Orthorhombic TiVCo2 from first principles

This crystal was modelled from TiTaCo2 (Pmm2; itself made from Ti by substitution) by replacing Ta by V.

PBE: plane-wave DFT (VASP), gave the structure
SevenNet-0: machine-learned potential, relaxed for itself

Computing times, on virtual CPUs of a shared server
Method | k-points | One run
PBE (VASP) | 13×8×8 | 1.8 min on 2 CPUs
SevenNet-0 | n/a | under 1 s on 1 CPU
One run is the wall time to compute the 4-atom cell from scratch, at fixed geometry with those k-points, plus any analysis of its bands, orbitals and charges, which differs between methods.

A machine-learned potential finds that this structure, once disturbed, distorts and gains at least 19 meV per atom. The density of states is a broadened average over interpolated bands, and can be 20% or more from the value at the Fermi level itself. The properties listed below are for a state with no moment on Co. The Fermi velocity is from interpolated bands, which at times puts it 10 to 20% too low.

data_TiVCo2
_symmetry_space_group_name_H-M 'Pmm2'
_symmetry_Int_Tables_number 25
_cell_length_a 2.702
_cell_length_b 4.154
_cell_length_c 4.433
_cell_angle_alpha 90
_cell_angle_beta 90
_cell_angle_gamma 90
loop_
_atom_site_label
_atom_site_fract_x
_atom_site_fract_y
_atom_site_fract_z
Ti1 0 0.5 0.275
Co1 0.5 0.5 0.8002
Co2 0.5 0 0.2
V1 0 0 0.7247

Formation energy (eV/atom): PBE gives −0.221, SevenNet-0 gives −0.286
Volume per atom (Å³): PBE gives 12.44, SevenNet-0 gives 12.49
Bulk modulus (GPa): SevenNet-0 gives 155
Density of states at E_F (states/eV per atom): PBE gives 1.26
Mean Fermi velocity (10⁵ m/s): PBE gives 2.4

It has no band gap in PBE, and the states at the Fermi level are mainly Co d and V d.

At 0 K, SevenNet-0 finds no imaginary vibration in a supercell of 64 atoms.